Computed properties of NaLi3H4Se4 (C2)

This crystal was built from LiHSe (Cc) by replacing 25% of the Li by Na in an ordered pattern.

We optimised the atoms and lattice with plane-wave r2SCAN in our DFT code, keeping the symmetry. We then ran the hybrid HSE06 (VASP) on the result. For comparison we relaxed it with PBEsol (our DFT code).

Computing times, on virtual CPUs of a shared AMD EPYC server
Method | k-points | One run
r2SCAN (our DFT code) | 5×5×5 | 1.8 min on 1 CPU
PBEsol (our DFT code) | 5×5×5 | 55 s on 1 CPU
r2SCAN+D3(BJ) (our DFT code) | 5×5×5 | 45 s on 1 CPU
TASK (GPAW) | 5×5×5 | not given
HSEsol (VASP) | 3×3×3 | not given
HSE06 (VASP) | 3×3×3 | not given
One run is the wall time to compute the 12-atom cell from scratch, at fixed geometry with those k-points, plus any analysis of its bands, orbitals and charges, which differs between methods.

The crystal is monoclinic (C2). Its primitive cell in extended XYZ format, in Å:
12
Lattice="-0.258 6.0124 0.0149 0.2575 -0.0036 5.9245 6.6421 -3.2994 -3.2585" pbc="T T T"
H 5.255 -0.639 2.365
H 4.931 2.395 -0.609
H 1.44 0.325 2.51
H 1.118 3.36 -0.421
Na 6.513 -0.29 -0.531
Li 6.52 2.715 2.6
Li 3.161 2.911 2.975
Li 3.256 -0.191 0.001
Se 4.93 -1.708 1.41
Se 4.562 1.433 -1.656
Se 1.716 1.288 1.435
Se 1.616 4.426 4.526

Property | r2SCAN | HSE06 | PBEsol
Band gap (eV) | 3.29 | 3.88 | 2.64
Formation energy (eV/atom) | −0.724 | n/a | −0.618
Volume per atom (Å³) | 19.71 | n/a | 18.92
Mean static permittivity | 5.2 | n/a | 5.7
Bulk modulus (GPa) | n/a | n/a | 16
Harmonic-mean electron mass (m_e) | 0.402 | n/a | 0.361

In r2SCAN the gap is direct in this ordered cell; the valence edge is mainly Se p; the conduction edge is mainly Se s, Li s and H s. TASK in the program GPAW disagrees on the harmonic-mean electron mass, giving 0.522 m_e.

At 0 K, r2SCAN finds no imaginary vibration at the zone centre. Its r2SCAN energy of mixing from LiHSe and NaHSe in the Cc structure is +6 meV/atom.